Relaxed structures: TiCd

In TiCd, every Cd atom was replaced by Ag or Au. Each began in the structure of TiCd, and the atoms and the lattice relaxed within its symmetry.

TiCd (P4/nmm), relaxed in PBE (GPAW):
{"group": "P4/nmm", "origin": 2, "cell": {"a": 2.902, "c": 9.049}, "sites": [["Cd", "2c", 0.25, 0.25, 0.8655], ["Ti", "2c", 0.25, 0.25, 0.3914]]}

TiAg (P4/nmm), held on the lattice of TiCd, relaxed in PBE (GPAW):
{"group": "P4/nmm", "origin": 2, "cell": {"a": 2.902, "c": 9.046}, "sites": [["Ag", "2c", 0.25, 0.25, 0.8658], ["Ti", "2c", 0.25, 0.25, 0.3905]]}
